Relaxed structures: CuGaO2

In CuGaO2, a fraction x of the Ga atoms was replaced by Al. Every composition used one cell of 12 atoms with 3 of these sites, and the atoms and the lattice relaxed.

Cu3AlGa2O6 (C2/m), relaxed in PBEsol (VASP):
{"group": "C2/m", "cell": {"a": 5.081, "b": 8.802, "c": 5.937, "beta": 106.59}, "sites": [["Al", "2c", 0, 0, 0.5], ["Cu", "2b", 0, 0.5, 0], ["Cu", "4g", 0, 0.1626, 0], ["Ga", "4h", 0, 0.3333, 0.5], ["O", "4i", 0.1192, 0.5, 0.3247], ["O", "8j", 0.1027, 0.1612, 0.3248]]}

Cu3AlGa2O6 (C2/m), relaxed in LDA (Quantum ESPRESSO):
{"group": "C2/m", "cell": {"a": 5.021, "b": 8.698, "c": 5.877, "beta": 106.55}, "sites": [["Al", "2c", 0, 0, 0.5], ["Cu", "2b", 0, 0.5, 0], ["Cu", "4g", 0, 0.1624, 0], ["Ga", "4h", 0, 0.3333, 0.5], ["O", "4i", 0.1188, 0.5, 0.3238], ["O", "8j", 0.1025, 0.1613, 0.324]]}

Cu3Al2GaO6 (C2/m), relaxed in LDA (Quantum ESPRESSO):
{"group": "C2/m", "cell": {"a": 4.951, "b": 8.577, "c": 5.848, "beta": 106.4}, "sites": [["Al", "4h", 0, 0.1667, 0.5], ["Cu", "2a", 0, 0, 0], ["Cu", "4g", 0, 0.3295, 0], ["Ga", "2d", 0, 0.5, 0.5], ["O", "4i", 0.0975, 0, 0.3258], ["O", "8j", 0.1141, 0.3279, 0.3259]]}
